Crystal record: Cs2HfBrCl4I (I4mm)

Cs2HfBrCl4I was modelled from Tl2HfBr5I (I4mm) by replacing Tl by Cs, then replacing 80% of the Br by Cl in an ordered pattern.

VASP relaxed the cell in r2SCAN, with PBE PAW potentials (Cl, Br, I, Cs_sv, Hf_pv), a 450 eV cutoff, Gaussian smearing of 0.02 eV. That geometry also served for G0W0@HSE06 (VASP). A copy was also relaxed with PBEsol (VASP).

Computing times, on virtual CPUs of a shared Intel Xeon server
Method | k-points | One run
r2SCAN (VASP) | 4×4×4 | 4.6 min on 1 CPU
PBEsol (VASP) | 4×4×4 | 94 s on 1 CPU
HSE06 (VASP) | 2×2×2 | 2 min on 8 CPUs
G0W0@HSE06 (VASP) | 2×2×2 | 20 min on 16 CPUs
evGW0@r2SCAN (VASP) | 2×2×2 | 11 min on 16 CPUs
One run is the wall time to compute the 9-atom cell from scratch, at fixed geometry with those k-points, plus any analysis of its bands, orbitals and charges, which differs between methods. Semilocal runs correct the energies, forces and stresses of HSE06 (VASP) for a coarse k-mesh, and a single run's time leaves them out.

The G0W0@HSE06 gap is rough, as its basis and k-mesh aren't fully converged. Spin-orbit coupling is left out of the properties listed below, though the crystal holds I. The formation energy's elemental references include the Br2 molecule and the I2 molecule.

The crystal is tetragonal (I4mm). Its primitive cell in extended XYZ format, in Å:
9
Lattice="-7.6135 0.1411 0 0.169 -7.6129 0 3.7222 3.7359 5.493" pbc="T T T"
Br -7.026 -7.052 0
Cl -1.45 -1.456 2.443
Cl -3.012 -7.344 0
Cl -5.173 -5.192 3.05
Cl -7.333 -3.039 0
I -3.454 -3.466 0
Hf -1.424 -1.429 0
Cs -1.346 -5.242 2.746
Cs -5.237 -1.365 2.746

Property | Method and value
Band gap (eV) | r2SCAN gives 3.44, G0W0@HSE06 gives 5.83, PBEsol gives 2.96
Formation energy (eV/atom) | r2SCAN gives −2.163, PBEsol gives −1.936
Volume per atom (Å³) | r2SCAN gives 35.36, PBEsol gives 33.88
Bulk modulus (GPa) | r2SCAN gives 11, PBEsol gives 11
Harmonic-mean hole mass (m_e) | r2SCAN gives 1.09, PBEsol gives 0.94

In r2SCAN the gap is nearly direct; the valence edge is mainly I p and Cl p; the conduction edge is mainly Hf d. The self-consistent evGW0@r2SCAN in the program VASP gives a band gap of 6.05 eV.

At 0 K, PBEsol finds a vibration that is very soft or unstable.